Crystal record: InCuSn2 (Pmma)

This crystal was modelled from AuCuSn2 (Pmma; itself made from AuSn by substitution) by replacing Au by In.

How was it computed?
The geometry is from PBEsol (GPAW, 600 eV cutoff) under symmetry constraints. Values from the machine-learned potential SevenNet-l3i5 and RPBE (VASP) follow a separate relaxation.

Computing times, on virtual CPUs of a shared server
Method | k-points | One run
PBEsol (GPAW) | 7×8×5 | 3.8 min on 8 CPUs
RPBE (VASP) | 7×8×5 | not given
LAK (VASP) | 7×8×5 | not given
SevenNet-l3i5 | n/a | under 1 s on 1 CPU
One run is the wall time to compute the 8-atom cell from scratch, at fixed geometry with those k-points, plus any analysis of its bands, orbitals and charges, which differs between methods.

The density of states is a broadened average over interpolated bands, and can be 20% or more from the value at the Fermi level itself.

Where are the atoms?
data_InCuSn2
_symmetry_space_group_name_H-M 'Pmma'
_symmetry_Int_Tables_number 51
_cell_length_a 5.699
_cell_length_b 4.202
_cell_length_c 7.782
_cell_angle_alpha 90
_cell_angle_beta 90
_cell_angle_gamma 90
loop_
_atom_site_label
_atom_site_fract_x
_atom_site_fract_y
_atom_site_fract_z
Cu1 0 0 0
Sn1 0.25 0.5 0.1297
Sn2 0.25 0 0.7185
In1 0 0.5 0.5

What is known of its stability?
At 0 K, SevenNet-l3i5 finds it unstable, with imaginary vibration at the zone centre (down to 33i cm⁻¹). In PBEsol it is unstable against its elements.

What does the calculation predict?
Formation energy (eV/atom): PBEsol gives 0.062, SevenNet-l3i5 gives 0.108, RPBE gives 0.105
Volume per atom (Å³): PBEsol gives 23.30, SevenNet-l3i5 gives 24.91, RPBE gives 25.77
Bulk modulus (GPa): SevenNet-l3i5 gives 33
Density of states at E_F (states/eV per atom): PBEsol gives 0.41, RPBE gives 0.43

It has no band gap in PBEsol.